Zr4N2SbS (P-6m2)

This crystal was built from Zr4C2SbS (P-6m2) by replacing C by N.

How was it computed?
The geometry is from r2SCAN (our DFT code, 500 eV cutoff) under symmetry constraints. Values from the hybrid HSE06 (our DFT code) and PBEsol (our DFT code) follow a separate relaxation.

Computing times, on virtual CPUs of a shared AMD EPYC server
Method | k-points | One run
r2SCAN (our DFT code) | 12×12×3 | 59 s on 1 CPU
PBEsol (our DFT code) | 12×12×3 | 31 s on 1 CPU
r2SCAN-L (VASP) | 12×12×3 | not given
r2SCAN+SOC (our DFT code) | 12×12×3 | 2 min on 1 CPU
HSE06 (our DFT code) | 10×10×3 | 53 s on 4 CPUs
One run is the wall time to compute the 8-atom cell from scratch, at fixed geometry with those k-points, plus any analysis of its bands, orbitals and charges, which differs between methods.

The formation energy's elemental references include the S8 molecule. The resistivity is only the part that phonons cause in a perfect, ordered crystal, by the Boltzmann equation with harmonic phonons and no thermal expansion. In tests, half of 74 compounds measured 1.1 to 2 times r2SCAN's value, or 1.2 to 2.1 times PBEsol's, in part from their defects. A quarter measured more, carbides often several times as much, and a few about a third less than was computed. The mean over directions is the inverse of the mean conductivity, and is near a polycrystal's value. HSE06 tends to make a metal's bands too wide and its moments too large, so a GGA is often nearer to measurement. The density of states is a broadened average over interpolated bands, and can be 20% or more from the value at the Fermi level itself. A review of the runs doubts the density of states from PBEsol (our DFT code), as the average over energy may be far from the value at the Fermi level itself, and can even change the other way.

Where are the atoms?
The crystal is hexagonal (P-6m2). Its primitive cell in extended XYZ format, in Å:
8
Lattice="3.4475 0 0 -1.7237 2.9856 0 0 0 12.6047" pbc="T T T"
N 1.724 0.995 3.35
N 1.724 0.995 9.254
S 0 1.99 6.302
Zr 0 0 4.489
Zr 0 0 8.115
Zr 0 1.99 2.189
Zr 0 1.99 10.415
Sb 0 0 0

What does the calculation predict?
Property | r2SCAN | HSE06 | PBEsol
Formation energy (eV/atom) | −1.545 | −1.499 | −1.548
Volume per atom (Å³) | 16.22 | 15.93 | 15.73
Resistivity from phonons at 300 K (mean over directions), in μΩ cm | 30.8 | n/a | 25.9
Bulk modulus (GPa) | n/a | n/a | 172
Density of states at E_F (states/eV per atom) | 0.34 | 0.27 | 0.40

It has no band gap in r2SCAN, and the states at the Fermi level are mainly Zr d. It has none in HSE06 either.

What is known of its stability?
At 0 K, r2SCAN finds no imaginary vibration in a supercell of 256 atoms.